In3Al2P3As2 (R3m)

The starting structure is that of InP (F-43m), with 2/5 of the P replaced by As and 2/5 of the In replaced by Al in one ordered arrangement.

Method
Structure relaxed by PBEsol in a DFT program. Also run on that structure: r2SCAN+D4. Relaxed separately: the machine-learned potential PET-MAD-S 1.6.

Computing times, on virtual CPUs of a shared Intel Xeon (Granite Rapids) server
Method | k-points | One run
PBEsol | 7×7×7 | 97 s on 2 CPUs
r2SCAN+D4 | 7×7×7 | 2.6 min on 1 CPU
PET-MAD-S 1.6 | n/a | under 1 s on 1 CPU
One run is the wall time to compute the 10-atom cell from scratch, at fixed geometry with those k-points, plus any analysis of its bands, orbitals and charges, which differs between methods.

The formation energy's elemental references include orthorhombic P.

Structure
The crystal is trigonal (R3m). Its primitive cell in POSCAR format:
In3Al2P3As2
1.0
-2.0459 3.5436 0
2.0459 3.5436 0
-2.0459 -1.1812 -16.7716
Al P As In
2 3 2 3
Direct
0.0007 0.9985 0.9978
0.8001 0.3998 0.5997
0.9539 0.0923 0.1384
0.1468 0.7065 0.5597
0.3474 0.3051 0.9577
0.551 0.8981 0.3471
0.7516 0.4969 0.7453
0.6029 0.7942 0.1912
0.1975 0.605 0.4075
0.3981 0.2038 0.8057

Properties
Band gap (eV): PBEsol gives 0.66, r2SCAN+D4 gives 1.24
Formation energy (eV/atom): PBEsol gives −0.296, PET-MAD-S 1.6 gives −0.463
Volume per atom (Å³): PBEsol gives 24.32, PET-MAD-S 1.6 gives 24.57
Bulk modulus (GPa): PET-MAD-S 1.6 gives 66
Harmonic-mean electron mass (m_e): PBEsol gives 0.070, r2SCAN+D4 gives 0.107

In PBEsol the gap is direct; the valence edge is mainly As p; the conduction edge is mainly In s and P s.

Stability
At 0 K, PET-MAD-S 1.6 finds no imaginary vibration in a supercell of 40 atoms.